Relaxed structures: Mn2Fe2Co

Films of Mn2Fe2Co with (010) faces were cut to different thicknesses. Each has the bulk's composition, and bare surfaces. Indices refer to the conventional cell of the ordered crystal (Cm). The in-plane lattice was held at the bulk's, and all atoms relaxed.

The (010) surface of Mn2Fe2Co (Cm), 3.6 Å film, spin-polarized, relaxed in PBEsol (doubtful):
15
Lattice="7.3353 0.0014 0 -1.6497 5.7218 0 0 0 15.4137" pbc="T T F"
Mn 1.963 0.559 6.322
Mn 3.678 5.155 6.333
Fe 6.155 1.75 6.545
Fe 2.863 2.853 6.561
Co -0.433 4.02 6.556
Co 4.028 1.066 7.707
Mn 0.794 2.326 7.707
Mn 4.916 3.423 7.707
Fe 1.614 4.585 7.707
Fe 5.679 5.709 7.707
Fe 6.155 1.75 8.868
Fe 2.863 2.853 8.852
Co -0.433 4.02 8.857
Mn 1.963 0.559 9.091
Mn 3.678 5.155 9.081

The (010) surface of Mn2Fe2Co (Cm), 4.8 Å film, spin-polarized, relaxed in PBEsol (doubtful):
20
Lattice="7.3353 0.0014 0 -1.6497 5.7218 0 0 0 16.6205" pbc="T T F"
Mn 2.026 0.554 6.47
Fe 6.14 1.762 6.482
Fe 2.834 2.893 6.474
Mn 3.65 5.141 6.502
Co -0.423 4.032 6.602
Co 4.073 1.138 7.63
Mn 0.758 2.299 7.627
Mn 4.921 3.434 7.638
Fe 1.587 4.524 7.749
Fe -1.63 5.698 7.793
Fe 2.862 2.837 8.828
Fe 6.079 1.664 8.871
Mn 2.079 0.572 8.982
Co -0.42 3.998 8.99
Mn 3.601 5.161 8.993
Co 4.069 1.172 10.019
Fe -0.009 0.032 10.147
Mn 0.807 2.28 10.119
Fe 1.648 4.622 10.139
Mn 4.869 3.416 10.151
